Relaxed structures: RbKSn2O3

One point defect at a time was put into strained RbKSn2O3: O vacancy; Rb vacancy; K-on-Rb antisite. The perfect cell has 28 atoms. Its lattice was held, and the atoms relaxed.

RbKSn2O3 (R-3m), under +1% of biaxial strain in the (0001) plane (on the ordered crystal's own axes), relaxed in PBEsol (VASP):
{"group": "R-3m", "cell": {"a": 6.156, "c": 14.337}, "sites": [["K", "3a", 0, 0, 0], ["O", "9d", 0, 0.5, 0.5], ["Rb", "3b", 0, 0, 0.5], ["Sn", "6c", 0, 0, 0.2396]]}

A neutral O vacancy in RbKSn2O3 (R-3m), under +1% of biaxial strain in the (0001) plane (on the ordered crystal's own axes), 28-atom cell, relaxed in PBEsol (VASP):
{"group": "C2/m", "cell": {"a": 11.912, "b": 12.313, "c": 8.566, "beta": 92.73}, "sites": [["K", "4h", 0, 0.2595, 0.5], ["K", "4i", 0.24, 0, 0.0016], ["O", "2a", 0, 0, 0], ["O", "4f", 0.25, 0.25, 0.5], ["O", "8j", 0.1249, 0.125, 0.7514], ["O", "8j", 0.1266, 0.3747, 0.7619], ["Rb", "4g", 0, 0.2444, 0], ["Rb", "4i", 0.2426, 0.5, 0.5021], ["Sn", "4i", 0.0102, 0, 0.7578], ["Sn", "4i", 0.011, 0.5, 0.7853], ["Sn", "8j", 0.2402, 0.2491, 0.7407]]}

A neutral Rb vacancy in RbKSn2O3 (R-3m), under +1% of biaxial strain in the (0001) plane (on the ordered crystal's own axes), 28-atom cell, relaxed in PBEsol (VASP):
{"group": "R-3m", "cell": {"a": 12.313, "c": 14.337}, "sites": [["K", "3a", 0, 0, 0], ["K", "9e", 0, 0.5, 0], ["O", "18g", 0, 0.2609, 0.5], ["O", "18h", 0.083, 0.1661, 0.1602], ["Rb", "9d", 0, 0.5, 0.5], ["Sn", "6c", 0, 0, 0.234], ["Sn", "18h", 0.0053, 0.5026, 0.2386]]}

A neutral K-on-Rb antisite in RbKSn2O3 (R-3m), under +1% of biaxial strain in the (0001) plane (on the ordered crystal's own axes), 28-atom cell, relaxed in PBEsol (VASP):
{"group": "R-3m", "cell": {"a": 12.313, "c": 14.337}, "sites": [["K", "3a", 0, 0, 0], ["K", "3b", 0, 0, 0.5], ["K", "9e", 0, 0.5, 0], ["O", "18g", 0, 0.2477, 0.5], ["O", "18h", 0.0836, 0.1671, 0.1682], ["Rb", "9d", 0, 0.5, 0.5], ["Sn", "6c", 0, 0, 0.241], ["Sn", "18h", 0.0002, 0.5001, 0.2392]]}
